Crystal record: Ti5Ru (P4/mmm)

This crystal was built from Ta5Ru (P4/mmm) by replacing Ta by Ti.

How was it computed?
We optimised the atoms and lattice with plane-wave r2SCAN in our DFT code, keeping the symmetry. For comparison we relaxed it with PBEsol (our DFT code).

Computing times, on virtual CPUs of a shared AMD EPYC server
Method | k-points | One run
r2SCAN (our DFT code) | 11×11×4 | 32 s on 1 CPU
PBEsol (our DFT code) | 11×11×4 | 16 s on 1 CPU
r2SCAN+SOC (our DFT code) | 11×11×4 | 98 s on 1 CPU
OFR2 (VASP) | 11×11×4 | not given
HSE06 (our DFT code) | 9×9×3 | 49 s on 2 CPUs
HSE03 (our DFT code) | 9×9×3 | 48 s on 2 CPUs
One run is the wall time to compute the 6-atom cell from scratch, at fixed geometry with those k-points, plus any analysis of its bands, orbitals and charges, which differs between methods.

The plasma energy is the unscreened one, from the bands' slopes on the Fermi surface, which was sampled on a fine grid of its own, and not on the k-mesh. It is not the plasmon's energy, which is shifted by transitions between bands. Among metals that have been measured, Drude fits to optical data mostly come within 10% of such values for simple and noble metals. They are up to about 40% lower for transition metals and their compounds, and lower still for strongly correlated ones. The mean over directions is a root mean square, and can be far from the value in any one direction: here the values in the basal plane and along c differ by a factor of up to 1.6. The resistivity is only the part that phonons cause in a perfect, ordered crystal, by the Boltzmann equation with harmonic phonons and no thermal expansion. In tests, half of 74 compounds measured 1.1 to 2 times r2SCAN's value, or 1.2 to 2.1 times PBEsol's, in part from their defects. A quarter measured more, carbides often several times as much, and a few about a third less than was computed. With a mean free path under about 3 nm a real metal's resistivity begins to saturate. That is left out, and may be why PBEsol puts titanium's and vanadium's about 25% high. Vanadium's is 60% high in r2SCAN, which makes its coupling too strong. The mean over directions is the inverse of the mean conductivity, and is near a polycrystal's value.

Where are the atoms?
data_Ti5Ru
_symmetry_space_group_name_H-M 'P4/mmm'
_symmetry_Int_Tables_number 123
_cell_length_a 3.044
_cell_length_b 3.044
_cell_length_c 10.575
_cell_angle_alpha 90
_cell_angle_beta 90
_cell_angle_gamma 90
loop_
_atom_site_label
_atom_site_fract_x
_atom_site_fract_y
_atom_site_fract_z
Ru1 0.5 0.5 0.5
Ti1 0 0 0
Ti2 0 0 0.356
Ti3 0.5 0.5 0.1817

What does the calculation predict?
Formation energy (eV/atom): r2SCAN gives −0.239, PBEsol gives −0.220
Volume per atom (Å³): r2SCAN gives 16.33, PBEsol gives 15.81
Resistivity from phonons at 300 K (mean over directions), in μΩ cm: r2SCAN gives 57.2, PBEsol gives 60.2
Drude plasma energy (mean over directions), in eV: r2SCAN gives 4.51, PBEsol gives 4.62

It has no band gap in r2SCAN, and the states at the Fermi level are mainly Ti d. It has none in HSE06 or HSE03 either.

What is known of its stability?
At 0 K, r2SCAN finds no imaginary vibration in a supercell of 192 atoms.